Relaxed structures: V4AgGaC2

Films of V4AgGaC2 with (11-20) faces were cut to different thicknesses. Each has the bulk's composition, and bare surfaces. The in-plane lattice was held at the bulk's, and all atoms relaxed.

V4AgGaC2 (P-6m2), relaxed in PBEsol:
{"group": "P-6m2", "cell": {"a": 2.897, "c": 13.088}, "sites": [["Ag", "1e", "2/3", "1/3", 0], ["C", "2h", "1/3", "2/3", 0.256], ["Ga", "1b", 0, 0, 0.5], ["V", "2g", 0, 0, 0.1749], ["V", "2i", "2/3", "1/3", 0.3399]]}

The (11-20) surface of V4AgGaC2 (P-6m2), 4.3 Å film, relaxed in r2SCAN:
24
Lattice="13.1904 0 0 0 5.0488 0 0 0 15.8971" pbc="T T F"
Ag 0 2.346 6.526
C 3.417 4.207 6.481
C 9.774 4.207 6.481
Ga 6.595 1.029 6.586
V 2.154 0.561 6.807
V 11.037 0.561 6.807
V 4.616 2.72 6.808
V 8.575 2.72 6.808
V 4.479 0.079 7.949
V 8.711 0.079 7.949
C 3.346 1.685 7.949
C 9.845 1.685 7.949
V 2.358 3.4 7.949
V 10.832 3.4 7.949
Ga 6.595 3.776 7.949
Ag 0 4.728 7.949
V 2.154 0.561 9.09
V 11.037 0.561 9.09
V 4.616 2.72 9.089
V 8.575 2.72 9.089
Ga 6.595 1.029 9.311
Ag 0 2.346 9.371
C 3.417 4.207 9.416
C 9.774 4.207 9.416

The (11-20) surface of V4AgGaC2 (P-6m2), 4.3 Å film, relaxed in PBEsol:
24
Lattice="13.0874 0 0 0 5.018 0 0 0 15.8971" pbc="T T F"
Ag 0 2.346 6.544
C 3.383 4.185 6.485
C 9.704 4.185 6.485
Ga 6.544 1.003 6.587
V 2.133 0.575 6.806
V 10.954 0.575 6.806
V 4.573 2.693 6.813
V 8.514 2.693 6.813
V 4.441 0.068 7.949
V 8.647 0.068 7.949
C 3.316 1.673 7.949
C 9.771 1.673 7.949
V 2.323 3.38 7.949
V 10.765 3.38 7.949
Ga 6.544 3.727 7.949
Ag 0 4.717 7.949
V 2.133 0.575 9.091
V 10.954 0.575 9.091
V 4.573 2.693 9.084
V 8.514 2.693 9.084
Ga 6.544 1.003 9.31
Ag 0 2.346 9.353
C 3.383 4.185 9.412
C 9.704 4.185 9.412

The (11-20) surface of V4AgGaC2 (P-6m2), 5.8 Å film, relaxed in r2SCAN:
32
Lattice="13.1904 0 0 0 5.0488 0 0 0 17.3456" pbc="T T F"
C 3.397 4.165 6.402
C 9.794 4.165 6.402
Ga 6.595 0.974 6.624
Ag 0 2.527 6.565
V 2.242 0.565 6.664
V 10.948 0.565 6.664
V 4.556 2.664 6.726
V 8.634 2.664 6.726
V 4.448 0.015 7.925
V 8.743 0.015 7.925
C 3.33 1.673 7.889
C 9.86 1.673 7.889
V 2.341 3.396 7.922
V 10.85 3.396 7.922
Ag 0 5.037 7.927
Ga 6.595 3.531 7.963
V 2.341 0.872 9.424
V 10.85 0.872 9.424
Ga 6.595 1.006 9.382
Ag 0 2.513 9.418
V 4.448 2.539 9.421
V 8.743 2.539 9.421
C 3.33 4.197 9.456
C 9.86 4.197 9.456
V 4.556 0.14 10.62
V 8.634 0.14 10.62
V 2.242 3.089 10.681
V 10.948 3.089 10.681
Ga 6.595 3.499 10.722
Ag 0 0.002 10.78
C 3.397 1.641 10.944
C 9.794 1.641 10.944

The (11-20) surface of V4AgGaC2 (P-6m2), 5.8 Å film, relaxed in PBEsol:
32
Lattice="13.0874 0 0 0 5.018 0 0 0 17.3456" pbc="T T F"
C 3.353 4.146 6.431
C 9.735 4.146 6.431
Ga 6.544 0.951 6.627
Ag 0 2.517 6.609
V 2.248 0.617 6.651
V 10.839 0.617 6.651
V 4.482 2.611 6.685
V 8.606 2.611 6.685
Ag 0 0.006 7.901
V 4.42 0.008 7.925
V 8.667 0.008 7.925
C 3.321 1.67 7.919
C 9.767 1.67 7.919
V 2.307 3.371 7.946
V 10.78 3.371 7.946
Ga 6.544 3.46 7.925
V 2.307 0.862 9.399
V 10.78 0.862 9.399
Ga 6.544 0.951 9.421
Ag 0 2.515 9.445
V 4.42 2.517 9.421
V 8.667 2.517 9.421
C 3.321 4.179 9.427
C 9.767 4.179 9.427
Ag 0 0.008 10.737
V 4.482 0.102 10.661
V 8.606 0.102 10.661
V 2.248 3.126 10.694
V 10.839 3.126 10.694
Ga 6.544 3.46 10.719
C 3.353 1.637 10.914
C 9.735 1.637 10.914

The (11-20) surface of V4AgGaC2 (P-6m2), 7.2 Å film, relaxed in r2SCAN:
40
Lattice="13.1904 0 0 0 5.0488 0 0 0 18.7941" pbc="T T F"
C 3.366 4.161 6.39
C 9.824 4.161 6.39
V 2.321 0.64 6.635
V 10.87 0.64 6.635
Ga 6.595 1 6.593
Ag 0 2.489 6.611
V 4.485 2.627 6.619
V 8.705 2.627 6.619
V 4.496 0.003 7.874
V 8.694 0.003 7.874
C 3.38 1.694 7.92
C 9.81 1.694 7.92
V 2.335 3.411 7.934
Ga 6.595 3.445 7.874
V 10.856 3.411 7.934
Ag 0 5.03 7.933
V 2.389 0.849 9.397
Ga 6.595 0.832 9.397
V 10.801 0.849 9.397
Ag 0 2.503 9.397
V 4.49 2.512 9.397
V 8.701 2.512 9.397
C 3.429 4.214 9.397
C 9.761 4.214 9.397
V 4.496 0.003 10.92
V 8.694 0.003 10.92
C 3.38 1.694 10.874
C 9.81 1.694 10.874
V 2.335 3.411 10.86
Ga 6.595 3.445 10.92
V 10.856 3.411 10.86
Ag 0 5.03 10.862
V 2.321 0.64 12.159
V 10.87 0.64 12.159
Ga 6.595 1 12.201
Ag 0 2.489 12.183
V 4.485 2.627 12.175
V 8.705 2.627 12.175
C 3.366 4.161 12.404
C 9.824 4.161 12.404

The (11-20) surface of V4AgGaC2 (P-6m2), 7.2 Å film, relaxed in PBEsol:
40
Lattice="13.0874 0 0 0 5.018 0 0 0 18.7941" pbc="T T F"
C 3.34 4.154 6.431
C 9.747 4.154 6.431
Ga 6.544 0.975 6.599
Ag 0 2.487 6.622
V 4.442 2.601 6.621
V 8.646 2.601 6.621
V 2.274 0.658 6.651
V 10.813 0.658 6.651
V 4.458 0.005 7.897
V 8.63 0.005 7.897
C 3.35 1.678 7.924
C 9.738 1.678 7.924
V 2.301 3.377 7.941
Ga 6.544 3.41 7.879
V 10.786 3.377 7.941
Ag 0 4.999 7.951
V 2.348 0.838 9.397
Ga 6.544 0.839 9.397
V 10.74 0.838 9.397
Ag 0 2.492 9.397
V 4.442 2.493 9.397
V 8.645 2.493 9.397
C 3.392 4.183 9.397
C 9.696 4.183 9.397
Ag 0 4.999 10.843
V 4.458 0.005 10.897
V 8.63 0.005 10.897
C 3.35 1.678 10.87
C 9.738 1.678 10.87
V 2.301 3.377 10.853
Ga 6.544 3.41 10.916
V 10.786 3.377 10.853
V 2.274 0.658 12.143
V 10.813 0.658 12.143
Ga 6.544 0.975 12.195
Ag 0 2.487 12.173
V 4.442 2.601 12.173
V 8.646 2.601 12.173
C 3.34 4.154 12.364
C 9.747 4.154 12.364
